Relaxed structures: Ge3Si3C4

In Ge3Si3C4, one Si atom in 15 (site 3 of 3) was replaced by Ga, Sn or Sb. All runs used one cell of 50 atoms, in which the atoms and the lattice relaxed.

Ge3Si3C4 (C2), relaxed in r2SCAN:
{"group": "C2", "cell": {"a": 4.646, "b": 23.814, "c": 3.269, "beta": 134.71}, "sites": [["C", "2a", 0, 0.2015, 0], ["C", "2b", 0, 0.0435, 0.5], ["C", "2b", 0, 0.4488, 0.5], ["C", "2b", 0, 0.8533, 0.5], ["Ge", "2a", 0, 0.4012, 0], ["Ge", "2a", 0, 0.5905, 0], ["Ge", "2a", 0, 0.9961, 0], ["Si", "2a", 0, 0.8104, 0], ["Si", "2b", 0, 0.2446, 0.5], ["Si", "2b", 0, 0.66, 0.5]]}

Ge3Si3C4 (C2), relaxed in PBEsol:
{"group": "C2", "cell": {"a": 4.611, "b": 24.015, "c": 3.237, "beta": 134.57}, "sites": [["C", "2a", 0, 0.7983, 0], ["C", "2b", 0, 0.1465, 0.5], ["C", "2b", 0, 0.5513, 0.5], ["C", "2b", 0, 0.9569, 0.5], ["Ge", "2a", 0, 0.0044, 0], ["Ge", "2a", 0, 0.4104, 0], ["Ge", "2a", 0, 0.5989, 0], ["Si", "2a", 0, 0.1889, 0], ["Si", "2b", 0, 0.3387, 0.5], ["Si", "2b", 0, 0.7557, 0.5]]}

Ge3Si3C4 (C2), relaxed in HSE06:
{"group": "C2", "cell": {"a": 4.654, "b": 23.68, "c": 3.273, "beta": 134.69}, "sites": [["C", "2a", 0, 0.2015, 0], ["C", "2b", 0, 0.0436, 0.5], ["C", "2b", 0, 0.4489, 0.5], ["C", "2b", 0, 0.8534, 0.5], ["Ge", "2a", 0, 0.4011, 0], ["Ge", "2a", 0, 0.5906, 0], ["Ge", "2a", 0, 0.9961, 0], ["Si", "2a", 0, 0.8102, 0], ["Si", "2b", 0, 0.245, 0.5], ["Si", "2b", 0, 0.6597, 0.5]]}

Ga substituting for Si (site 3 of 3) in Ge3Si3C4 (C2), 1 in 15, relaxed in r2SCAN:
50
Lattice="-6.5619 3.2611 0 -3.2807 -6.5217 0 -4.9213 -1.6303 12.0275" pbc="T T T"
Ge -9.843 -3.263 0.079
Ge -6.562 -3.261 0.097
Ge -3.281 -3.259 0.079
Ge -6.567 -0.006 0.092
Ge -3.275 0.006 0.092
C -6.566 -4.888 1.239
C -3.281 -4.891 1.198
C -6.557 -1.633 1.239
C -3.267 -1.623 1.216
C -6.576 1.624 1.216
Ge -4.902 -4.881 2.351
Ge -8.221 -1.64 2.351
Ge -4.894 -1.635 2.356
Ge -1.64 -1.63 2.371
Ge -4.948 1.635 2.356
C -4.944 -6.509 3.53
C -8.306 -3.262 3.466
C -4.818 -3.259 3.466
C -8.179 -0.012 3.53
C -4.921 0 3.53
Si -9.867 -3.271 4.533
Ga -6.562 -3.261 4.472
Si -3.256 -3.251 4.533
Si -6.551 -0.065 4.546
Si -3.291 0.065 4.546
Si -9.845 -4.926 6.15
Si -3.279 -1.596 6.15
Si -6.565 -4.834 6.231
Si -6.559 -1.687 6.231
Si -9.843 -1.63 6.163
C -8.224 -4.895 7.204
C -11.47 -1.629 7.206
C -8.215 -1.631 7.206
C -4.899 -1.626 7.204
C -8.202 1.631 7.175
Si -8.202 -6.521 8.209
Si -11.473 -3.265 8.193
Si -8.208 -3.263 8.207
Si -4.915 -3.259 8.207
Si -8.212 0.005 8.193
Ge -9.849 -6.519 9.849
Ge -13.117 -3.263 9.849
Ge -9.846 -3.26 9.86
Ge -6.562 -3.261 9.854
Ge -9.84 -0.001 9.86
C -13.119 -4.892 10.988
C -9.847 -4.89 10.988
C -6.558 -4.895 10.982
C -9.843 -1.63 10.996
C -6.565 -1.626 10.982

Ga substituting for Si (site 3 of 3) in Ge3Si3C4 (C2), 1 in 15, relaxed in PBEsol:
50
Lattice="-6.4998 3.252 0 -3.2508 -6.5058 0 -4.8753 -1.6269 12.1057" pbc="T T T"
Ge -9.75 -3.257 0.092
Ge -6.501 -3.253 0.112
Ge -3.251 -3.25 0.092
Ge -6.507 -0.006 0.105
Ge -3.243 0.005 0.105
C -6.505 -4.878 1.25
C -3.251 -4.879 1.207
C -6.497 -1.629 1.25
C -3.235 -1.621 1.228
C -6.515 1.62 1.228
Ge -4.856 -4.872 2.37
Ge -8.145 -1.635 2.37
Ge -4.849 -1.629 2.375
Ge -1.625 -1.627 2.394
Ge -4.901 1.628 2.375
C -4.9 -6.494 3.549
C -8.228 -3.255 3.484
C -4.773 -3.252 3.484
C -8.101 -0.013 3.549
C -4.875 -0.001 3.547
Ga -6.501 -3.253 4.484
Si -9.776 -3.271 4.558
Si -3.225 -3.236 4.558
Si -6.489 -0.079 4.567
Si -3.261 0.078 4.567
Si -9.753 -4.928 6.19
Si -9.75 -1.627 6.194
Si -3.249 -1.578 6.19
Si -6.504 -4.804 6.274
Si -6.497 -1.703 6.274
C -8.149 -4.884 7.248
C -11.359 -1.624 7.247
C -8.142 -1.631 7.247
C -4.852 -1.623 7.248
C -8.125 1.625 7.216
Si -8.126 -6.506 8.231
Si -11.369 -3.257 8.211
Si -8.136 -3.257 8.233
Si -4.865 -3.25 8.233
Si -8.132 0.003 8.211
Ge -9.757 -6.503 9.935
Ge -12.995 -3.257 9.935
Ge -9.76 -3.252 9.945
Ge -6.501 -3.253 9.937
Ge -9.741 -0.003 9.945
C -12.995 -4.882 11.068
C -9.757 -4.879 11.068
C -6.498 -4.883 11.061
C -9.75 -1.627 11.076
C -6.503 -1.624 11.061

Ga substituting for Si (site 3 of 3) in Ge3Si3C4 (C2), 1 in 15, relaxed in HSE06:
50
Lattice="-6.5724 3.2551 0 -3.2858 -6.5094 0 -4.9291 -1.6271 11.9809" pbc="T T T"
Ge -9.859 -3.257 0.074
Ge -6.572 -3.254 0.095
Ge -3.285 -3.252 0.074
Ge -6.579 -0.005 0.088
Ge -3.279 0.006 0.088
C -6.576 -4.88 1.236
C -3.286 -4.882 1.191
C -6.568 -1.629 1.236
C -3.271 -1.621 1.212
C -6.588 1.621 1.212
Ge -4.908 -4.873 2.339
Ge -8.236 -1.636 2.339
Ge -4.9 -1.63 2.344
Ge -4.958 1.631 2.344
Ge -1.643 -1.627 2.361
C -4.953 -6.497 3.516
C -8.324 -3.256 3.451
C -4.821 -3.253 3.451
C -8.191 -0.012 3.516
C -4.929 0 3.516
Ga -6.572 -3.254 4.441
Si -9.885 -3.267 4.515
Si -3.26 -3.242 4.515
Si -6.562 -0.07 4.526
Si -3.296 0.071 4.526
Si -9.861 -4.92 6.129
Si -9.858 -1.627 6.135
Si -3.283 -1.589 6.129
Si -6.574 -4.824 6.214
Si -6.57 -1.685 6.214
C -8.215 1.628 7.146
C -8.237 -4.885 7.175
C -11.486 -1.625 7.177
C -8.23 -1.629 7.177
C -4.908 -1.624 7.175
Si -8.215 -6.509 8.184
Si -11.493 -3.259 8.17
Si -8.23 -3.257 8.186
Si -4.914 -3.252 8.186
Si -8.223 0.005 8.17
Ge -9.863 -6.507 9.809
Ge -13.14 -3.257 9.809
Ge -9.866 -3.253 9.824
Ge -6.572 -3.254 9.807
Ge -9.851 -0.001 9.824
C -13.139 -4.882 10.947
C -9.863 -4.881 10.947
C -6.569 -4.884 10.937
C -6.575 -1.625 10.937
C -9.858 -1.627 10.956

Sn substituting for Si (site 3 of 3) in Ge3Si3C4 (C2), 1 in 15, relaxed in r2SCAN:
50
Lattice="-6.5557 3.2726 0 -3.2814 -6.5522 0 -4.9185 -1.6398 12.0971" pbc="T T T"
Ge -9.838 -3.293 0.073
Ge -6.559 -3.278 0.099
Ge -3.279 -3.264 0.073
Ge -6.559 -0.002 0.081
Ge -3.277 -0.002 0.081
C -6.561 -4.912 1.235
C -3.281 -4.914 1.183
C -6.556 -1.645 1.235
C -3.266 -1.632 1.212
C -6.569 1.627 1.212
Ge -4.894 -4.909 2.346
Ge -4.891 -1.65 2.346
Ge -8.223 -1.647 2.346
Ge -4.945 1.646 2.346
Ge -1.64 -1.638 2.36
C -4.943 -6.543 3.516
C -8.345 -3.277 3.466
C -4.772 -3.28 3.466
C -8.174 -0.013 3.516
C -4.918 -0.002 3.495
Si -6.54 -0.041 4.499
Si -3.296 0.037 4.499
Si -9.894 -3.294 4.57
Si -3.223 -3.262 4.57
Sn -6.559 -3.278 4.739
Si -9.847 -4.996 6.173
Si -9.836 -1.642 6.195
Si -3.27 -1.56 6.173
Si -6.559 -5.216 6.443
Si -6.558 -1.34 6.443
C -8.196 1.634 7.186
C -8.263 -4.907 7.262
C -8.261 -1.668 7.267
C -11.411 -1.616 7.267
C -4.854 -1.649 7.262
Si -8.199 -6.554 8.23
Si -11.58 -3.285 8.19
Si -8.26 -3.289 8.249
Si -4.857 -3.267 8.249
Si -8.093 0.001 8.19
Ge -9.818 -6.554 9.947
Ge -13.136 -3.282 9.947
Ge -9.898 -3.287 9.906
Ge -6.559 -3.278 9.884
Ge -9.775 0.003 9.906
C -6.556 -4.904 11.044
C -6.561 -1.652 11.044
C -9.836 -1.642 11.042
C -13.108 -4.928 11.06
C -9.846 -4.908 11.06

Sn substituting for Si (site 3 of 3) in Ge3Si3C4 (C2), 1 in 15, relaxed in PBEsol:
50
Lattice="-6.5291 3.2645 0 -3.2651 -6.5301 0 -4.8971 -1.6328 12.1357" pbc="T T T"
Ge -9.796 -3.278 0.08
Ge -6.529 -3.265 0.104
Ge -3.263 -3.253 0.08
Ge -6.533 -0.001 0.087
Ge -3.261 0.001 0.087
C -6.531 -4.894 1.24
C -3.265 -4.898 1.19
C -6.528 -1.637 1.24
C -3.251 -1.625 1.218
C -6.543 1.624 1.218
Ge -4.873 -4.893 2.352
Ge -8.186 -1.637 2.352
Ge -4.871 -1.642 2.353
Ge -1.632 -1.633 2.368
Ge -4.923 1.641 2.353
C -4.921 -6.522 3.524
C -8.308 -3.264 3.472
C -4.751 -3.267 3.472
C -8.138 -0.009 3.524
C -4.897 0 3.506
Si -6.512 -0.036 4.507
Si -3.282 0.035 4.507
Si -9.852 -3.277 4.57
Si -3.207 -3.253 4.57
Sn -6.53 -3.265 4.737
Si -9.803 -4.965 6.199
Si -9.794 -1.633 6.221
Si -3.256 -1.566 6.199
Si -6.533 -5.189 6.444
Si -6.526 -1.342 6.444
C -8.162 1.632 7.215
C -8.221 -4.888 7.281
C -11.374 -1.62 7.287
C -8.214 -1.646 7.287
C -4.838 -1.642 7.281
Si -8.162 -6.53 8.249
Si -11.506 -3.277 8.224
Si -8.082 0.011 8.224
Si -8.221 -3.27 8.261
Si -4.838 -3.261 8.261
Ge -6.53 -3.265 9.926
Ge -9.774 -6.528 9.987
Ge -13.079 -3.268 9.987
Ge -9.846 -3.272 9.955
Ge -9.742 0.005 9.955
C -13.053 -4.907 11.101
C -9.8 -4.889 11.101
C -6.527 -4.887 11.082
C -9.794 -1.633 11.086
C -6.532 -1.644 11.082

Sn substituting for Si (site 3 of 3) in Ge3Si3C4 (C2), 1 in 15, relaxed in HSE06:
50
Lattice="-6.5761 3.2874 0 -3.2894 -6.5775 0 -4.9328 -1.6451 11.9864" pbc="T T T"
Ge -9.867 -3.296 0.069
Ge -6.577 -3.29 0.092
Ge -3.288 -3.284 0.069
Ge -6.583 -0.005 0.081
Ge -3.282 0.004 0.081
C -6.582 -4.929 1.227
C -3.289 -4.933 1.177
C -6.573 -1.65 1.227
C -3.272 -1.636 1.201
C -6.593 1.634 1.201
Ge -4.909 -4.935 2.325
Ge -8.245 -1.644 2.325
Ge -4.9 -1.644 2.33
Ge -4.965 1.642 2.33
Ge -1.644 -1.645 2.351
C -8.381 -3.287 3.417
C -4.773 -3.292 3.417
C -4.965 -6.568 3.5
C -8.19 -0.011 3.5
C -4.933 -0.001 3.495
Si -9.922 -3.28 4.525
Si -3.233 -3.299 4.525
Si -6.561 0 4.51
Si -3.304 -0.002 4.51
Sn -6.577 -3.29 4.609
Si -9.87 -4.94 6.119
Si -9.865 -1.646 6.149
Si -3.285 -1.64 6.119
Si -6.579 -5.11 6.288
Si -6.575 -1.47 6.288
C -8.221 1.643 7.14
C -8.259 -4.943 7.191
C -11.481 -1.653 7.199
C -8.25 -1.639 7.199
C -4.896 -1.636 7.191
Si -8.222 -6.578 8.192
Si -11.509 -3.307 8.167
Si -8.25 -3.293 8.171
Si -4.904 -3.287 8.171
Si -8.221 0.015 8.167
Ge -9.869 -6.578 9.826
Ge -13.151 -3.291 9.826
Ge -9.874 -3.295 9.831
Ge -6.577 -3.29 9.802
Ge -9.857 0.003 9.831
C -6.573 -4.931 10.938
C -6.581 -1.648 10.938
C -13.15 -4.935 10.953
C -9.87 -4.934 10.953
C -9.865 -1.646 10.954

Sb substituting for Si (site 3 of 3) in Ge3Si3C4 (C2), 1 in 15, relaxed in r2SCAN:
50
Lattice="-6.4726 3.3505 0 -3.1956 -6.6201 0 -4.8341 -1.6348 12.1502" pbc="T T T"
Ge -6.44 -3.286 0.081
Ge -3.214 -3.261 0.117
Ge -6.465 0.03 0.08
Ge -3.219 0.019 0.08
Ge -6.47 3.31 0.117
C -3.204 -4.961 1.198
C -6.437 -4.938 1.222
C -6.444 -1.634 1.222
C -3.207 -1.614 1.238
C -6.478 1.663 1.238
Ge -4.808 -4.953 2.347
Ge -8.072 -1.618 2.347
Ge -1.606 -1.651 2.388
Ge -4.82 -1.62 2.366
Ge -4.864 1.669 2.366
C -4.836 -6.587 3.52
C -8.176 -3.28 3.464
C -4.705 -3.291 3.464
C -8.044 0.015 3.52
C -4.842 0.024 3.542
Si -3.152 -3.322 4.573
Si -9.728 -3.249 4.573
Si -6.453 0.048 4.571
Si -3.232 0.001 4.571
Sb -6.44 -3.286 4.762
Si -9.684 -4.873 6.196
Si -3.196 -1.699 6.196
Si -9.676 -1.61 6.227
Si -6.527 -5.297 6.467
Si -6.353 -1.274 6.467
C -8.141 -4.639 7.249
C -4.739 -1.933 7.249
C -11.283 -1.713 7.305
C -8.07 -1.508 7.305
C -8.079 1.7 7.275
Si -8.038 -6.596 7.761
Si -4.749 -3.443 8.314
Si -11.527 -3.319 8.303
Si -8.131 -3.128 8.314
Si -7.826 0.098 8.303
Ge -6.44 -3.286 9.944
Ge -9.389 -6.577 10.037
Ge -6.687 -6.615 10.037
Ge -9.804 -3.256 9.96
Ge -9.549 0.035 9.96
C -12.906 -4.941 11.112
C -9.643 -4.9 11.112
C -6.458 -4.928 11.108
C -9.676 -1.61 11.104
C -6.422 -1.644 11.108

Sb substituting for Si (site 3 of 3) in Ge3Si3C4 (C2), 1 in 15, relaxed in PBEsol:
50
Lattice="-6.4529 3.3247 0 -3.1924 -6.5816 0 -4.8226 -1.6285 12.1952" pbc="T T T"
Ge -9.643 -3.296 0.116
Ge -6.426 -3.27 0.083
Ge -3.208 -3.245 0.116
Ge -6.447 0.026 0.08
Ge -3.212 0.015 0.08
C -6.423 -4.913 1.225
C -3.199 -4.933 1.2
C -6.429 -1.628 1.225
C -3.201 -1.607 1.241
C -6.458 1.648 1.241
Ge -4.799 -4.926 2.352
Ge -8.053 -1.615 2.352
Ge -4.811 -1.616 2.369
Ge -1.603 -1.642 2.389
Ge -4.848 1.657 2.369
C -4.825 -6.554 3.525
C -8.151 -3.265 3.476
C -4.7 -3.275 3.476
C -8.026 0.013 3.525
C -4.829 0.02 3.543
Si -3.15 -3.302 4.578
Si -9.701 -3.239 4.578
Si -6.436 0.039 4.564
Si -3.223 0.001 4.564
Sb -6.426 -3.27 4.784
Si -9.654 -4.862 6.235
Si -3.197 -1.679 6.235
Si -9.652 -1.608 6.267
Si -6.505 -5.3 6.495
Si -6.346 -1.241 6.495
C -8.111 -4.631 7.285
C -4.74 -1.91 7.285
C -11.251 -1.708 7.326
C -8.054 -1.508 7.326
C -8.056 1.683 7.295
Si -8.022 -6.561 7.834
Si -4.734 -3.428 8.345
Si -11.511 -3.308 8.324
Si -8.117 -3.113 8.345
Si -7.793 0.092 8.324
Ge -6.426 -3.27 9.989
Ge -9.793 -3.245 10.003
Ge -9.511 0.028 10.003
Ge -6.675 -6.577 10.086
Ge -9.368 -6.545 10.086
C -9.652 -1.608 11.145
C -12.872 -4.922 11.154
C -9.624 -4.876 11.154
C -6.441 -4.9 11.151
C -6.41 -1.641 11.151

Sb substituting for Si (site 3 of 3) in Ge3Si3C4 (C2), 1 in 15, relaxed in HSE06:
50
Lattice="-6.4555 3.3481 0 -3.189 -6.6189 0 -4.8222 -1.6354 12.1276" pbc="T T T"
Ge -9.642 -3.311 0.12
Ge -6.425 -3.286 0.081
Ge -3.207 -3.262 0.12
Ge -6.451 0.028 0.083
Ge -3.209 0.018 0.083
C -3.197 -4.96 1.196
C -6.422 -4.937 1.219
C -6.427 -1.635 1.219
C -3.198 -1.615 1.237
C -6.462 1.661 1.237
Ge -4.797 -4.952 2.345
Ge -8.052 -1.621 2.345
Ge -1.602 -1.651 2.388
Ge -4.808 -1.619 2.363
Ge -4.852 1.666 2.363
C -4.827 -6.584 3.511
C -8.153 -3.284 3.455
C -4.696 -3.289 3.455
C -8.022 0.012 3.511
C -4.83 0.023 3.534
Si -9.704 -3.252 4.566
Si -3.145 -3.32 4.566
Si -6.436 0.046 4.568
Si -3.224 0.001 4.568
Sb -6.425 -3.286 4.742
Si -9.66 -4.872 6.186
Si -3.189 -1.701 6.186
Si -9.652 -1.612 6.21
Si -6.516 -5.281 6.448
Si -6.333 -1.291 6.448
C -8.119 -4.624 7.238
C -4.73 -1.949 7.238
C -11.258 -1.727 7.289
C -8.046 -1.498 7.289
C -8.058 1.697 7.266
Si -8.019 -6.596 7.717
Si -4.738 -3.458 8.297
Si -11.493 -3.324 8.291
Si -8.111 -3.115 8.297
Si -7.811 0.1 8.291
Ge -9.779 -3.255 9.947
Ge -6.425 -3.286 9.929
Ge -9.525 0.031 9.947
Ge -9.364 -6.578 10.019
Ge -6.674 -6.614 10.019
C -12.876 -4.941 11.09
C -9.618 -4.903 11.09
C -6.445 -4.93 11.087
C -9.652 -1.612 11.089
C -6.404 -1.643 11.087
